Crystal record: Ta6TeS3 (Amm2)

This crystal was modelled from Ta3Te2 (I4/mmm) by replacing 75% of the Te by S in an ordered pattern.

The geometry is from r2SCAN+D3(BJ) (VASP, 450 eV cutoff) under symmetry constraints. Values from rev-vdW-DF2 (VASP) follow a separate relaxation.

Computing times, on virtual CPUs of a shared Intel Xeon server
Method | k-points | One run
r2SCAN+D3(BJ) (VASP) | 6×6×6 | not given
r2SCAN+D3(BJ) (GPAW) | 6×6×6 | 3.9 min on 8 CPUs
rev-vdW-DF2 (VASP) | 6×6×6 | not given
One run is the wall time to compute the 10-atom cell from scratch, at fixed geometry with those k-points, plus any analysis of its bands, orbitals and charges, which differs between methods.

The formation energy's elemental references include the S8 molecule. The density of states is a broadened average over interpolated bands, and can be 20% or more from the value at the Fermi level itself.

data_Ta6TeS3
_symmetry_space_group_name_H-M 'Amm2'
_symmetry_Int_Tables_number 38
_cell_length_a 4.7
_cell_length_b 4.698
_cell_length_c 17.074
_cell_angle_alpha 90
_cell_angle_beta 90
_cell_angle_gamma 90
loop_
_atom_site_label
_atom_site_fract_x
_atom_site_fract_y
_atom_site_fract_z
S1 0 0 0.1573
S2 0.5 0 0.6584
S3 0.5 0 0.3531
Te1 0 0 0.8092
Ta1 0 0 0.0015
Ta2 0.5 0 0.5043
Ta3 0 0 0.4092
Ta4 0.5 0 0.9094
Ta5 0.5 0 0.0981
Ta6 0 0 0.5993

Property | r2SCAN+D3(BJ) | rev-vdW-DF2
Formation energy (eV/atom) | −0.654 | −0.599
Volume per atom (Å³) | 18.85 | 19.00
Density of states within 0.4 eV of E_F (states/eV per atom) | 0.52 | 0.56

It has no band gap in r2SCAN+D3(BJ), and the states at the Fermi level are mainly Ta d.